Relaxed structures: CaLa2Ni2

In CaLa2Ni2, a fraction x of the Ni atoms was replaced by Co. Every composition used one cell of 10 atoms with 4 of these sites, and the atoms and the lattice relaxed.

CaLa2Ni2 (P2/m), relaxed in r2SCAN (our DFT code):
{"group": "P2/m", "cell": {"a": 4.18, "b": 3.842, "c": 8.57, "beta": 104.01}, "sites": [["Ca", "1a", 0, 0, 0], ["La", "2n", 0.339, 0.5, 0.6794], ["Ni", "2m", 0.2005, 0, 0.4]]}

CaLa2Ni2 (P2/m), relaxed in PBEsol (our DFT code):
{"group": "P2/m", "cell": {"a": 4.144, "b": 3.801, "c": 8.321, "beta": 104.41}, "sites": [["Ca", "1a", 0, 0, 0], ["La", "2n", 0.34, 0.5, 0.6804], ["Ni", "2m", 0.1987, 0, 0.3971]]}

CaLa2Ni2 (P2/m), relaxed in OFR2 (VASP):
{"group": "P2/m", "cell": {"a": 4.137, "b": 3.818, "c": 8.443, "beta": 104.14}, "sites": [["Ca", "1a", 0, 0, 0], ["La", "2n", 0.3393, 0.5, 0.6794], ["Ni", "2m", 0.1989, 0, 0.3975]]}

Ca2La4CoNi3 (Cm), relaxed in PBEsol (our DFT code):
{"group": "Cm", "cell": {"a": 8.098, "b": 7.62, "c": 8.395, "beta": 103.94}, "sites": [["Ca", "2a", 0.0006, 0, 0.0003], ["Ca", "2a", 0.0007, 0.5, 0.0052], ["Co", "2a", 0.099, 0.5, 0.395], ["La", "4b", 0.1703, 0.2512, 0.6807], ["La", "4b", 0.3293, 0.2501, 0.3181], ["Ni", "2a", 0.1001, 0, 0.4007], ["Ni", "2a", 0.3993, 0.5, 0.6008], ["Ni", "2a", 0.401, 0, 0.6004]]}

CaLa2CoNi (Pm), relaxed in r2SCAN (our DFT code):
{"group": "Pm", "cell": {"a": 3.969, "b": 3.887, "c": 8.8, "beta": 103.03}, "sites": [["Ca", "1a", 0.9965, 0, 0.9928], ["Co", "1a", 0.7959, 0, 0.5917], ["La", "1b", 0.3418, 0.5, 0.6831], ["La", "1b", 0.6584, 0.5, 0.3173], ["Ni", "1a", 0.2073, 0, 0.4151]]}

CaLa2CoNi (started in Pm), relaxed in PBEsol (our DFT code):
{"group": "Amm2", "cell": {"a": 3.826, "b": 3.968, "c": 16.38}, "sites": [["Ca", "2a", 0, 0, 0.9974], ["Co", "2a", 0, 0, 0.8007], ["La", "2b", 0.5, 0, 0.3414], ["La", "2b", 0.5, 0, 0.6596], ["Ni", "2a", 0, 0, 0.2007]]}

CaLa2CoNi (Pm), relaxed in OFR2 (VASP):
{"group": "Pm", "cell": {"a": 3.96, "b": 3.851, "c": 8.571, "beta": 103.34}, "sites": [["Ca", "1a", 0.9973, 0, 0.9945], ["Co", "1a", 0.7986, 0, 0.5971], ["La", "1b", 0.3412, 0.5, 0.6827], ["La", "1b", 0.6595, 0.5, 0.3187], ["Ni", "1a", 0.2035, 0, 0.4069]]}

CaLa2CoNi (Pm), relaxed in HSEsol (our DFT code):
{"group": "Pm", "cell": {"a": 4.0, "b": 3.785, "c": 8.549, "beta": 103.5}, "sites": [["Ca", "1a", 0.9976, 0, 0.9952], ["Co", "1a", 0.8027, 0, 0.6051], ["La", "1b", 0.3389, 0.5, 0.6784], ["La", "1b", 0.6627, 0.5, 0.325], ["Ni", "1a", 0.1982, 0, 0.3962]]}

CaLa2CoNi (Pm), relaxed in HSE06 (our DFT code):
{"group": "Pm", "cell": {"a": 4.095, "b": 3.823, "c": 8.616, "beta": 103.67}, "sites": [["Ca", "1a", 0.9976, 0, 0.9954], ["Co", "1a", 0.8023, 0, 0.6044], ["La", "1b", 0.3388, 0.5, 0.6784], ["La", "1b", 0.6632, 0.5, 0.3257], ["Ni", "1a", 0.1981, 0, 0.396]]}

Ca2La4Co3Ni (Cm), relaxed in PBEsol (our DFT code):
{"group": "Cm", "cell": {"a": 7.746, "b": 7.668, "c": 8.525, "beta": 103.12}, "sites": [["Ca", "2a", 0.4986, 0.5, 0.9936], ["Ca", "2a", 0.4997, 0, 0.0001], ["Co", "2a", 0.0984, 0.5, 0.394], ["Co", "2a", 0.3913, 0.5, 0.599], ["Co", "2a", 0.4084, 0, 0.598], ["La", "4b", 0.1707, 0.2513, 0.6832], ["La", "4b", 0.3292, 0.2503, 0.3173], ["Ni", "2a", 0.1038, 0, 0.4144]]}

CaLa2Co2 (P2/m), relaxed in r2SCAN (our DFT code):
{"group": "P2/m", "cell": {"a": 3.895, "b": 3.969, "c": 9.019, "beta": 102.41}, "sites": [["Ca", "1a", 0, 0, 0], ["Co", "2m", 0.2168, 0, 0.4334], ["La", "2n", 0.3415, 0.5, 0.6835]]}

CaLa2Co2 (P2/m), relaxed in PBEsol (our DFT code):
{"group": "P2/m", "cell": {"a": 3.835, "b": 3.852, "c": 8.62, "beta": 102.81}, "sites": [["Ca", "1a", 0, 0, 0], ["Co", "2m", 0.2073, 0, 0.4144], ["La", "2n", 0.3423, 0.5, 0.6851]]}

CaLa2Co2 (P2/m), relaxed in OFR2 (VASP):
{"group": "P2/m", "cell": {"a": 3.855, "b": 3.913, "c": 8.806, "beta": 102.64}, "sites": [["Ca", "1a", 0, 0, 0], ["Co", "2m", 0.2132, 0, 0.4263], ["La", "2n", 0.342, 0.5, 0.6845]]}
